Computed properties of PtAg4In (P-6m2)

This crystal was modelled from PdNi4In (P-6m2; itself made from Ni2In by substitution) by replacing Pd by Pt, then replacing Ni by Ag.

The geometry is from PBEsol (VASP, 500 eV cutoff) under symmetry constraints. Values from the machine-learned potential MACE-MPA-0 follow a separate relaxation.

Computing times, on virtual CPUs of a shared Intel Xeon server
Method | k-points | One run
PBEsol (VASP) | 11×11×8 | 2.4 min on 1 CPU
r2SCAN (VASP) | 11×11×8 | 6.1 min on 2 CPUs
MACE-MPA-0 | n/a | under 1 s on 1 CPU
One run is the wall time to compute the 6-atom cell from scratch, at fixed geometry with those k-points, plus any analysis of its bands, orbitals and charges, which differs between methods.

A machine-learned potential finds that this structure, once disturbed, distorts and gains at least 120 meV per atom. The density of states is a broadened average over interpolated bands, and can be 20% or more from the value at the Fermi level itself.

{"space_group": "P-6m2 (No. 187)", "abc_angstrom": [4.64, 4.64, 5.551], "angles": [90, 90, 120], "sites": [["Ag", "2g", 0, 0, 0.2455], ["Ag", "1f", 0.6667, 0.3333, 0.5], ["Ag", "1c", 0.3333, 0.6667, 0], ["Pt", "1e", 0.6667, 0.3333, 0], ["In", "1d", 0.3333, 0.6667, 0.5]]}

At 0 K, MACE-MPA-0 finds it unstable, with imaginary vibration at the zone centre (down to 47i cm⁻¹). In PBEsol it is unstable against its elements.

Formation energy (eV/atom): PBEsol gives 0.038, MACE-MPA-0 gives 0.029
Volume per atom (Å³): PBEsol gives 17.25, MACE-MPA-0 gives 18.45
Bulk modulus (GPa): MACE-MPA-0 gives 91
Density of states at E_F (states/eV per atom): PBEsol gives 0.35

It has no band gap in PBEsol.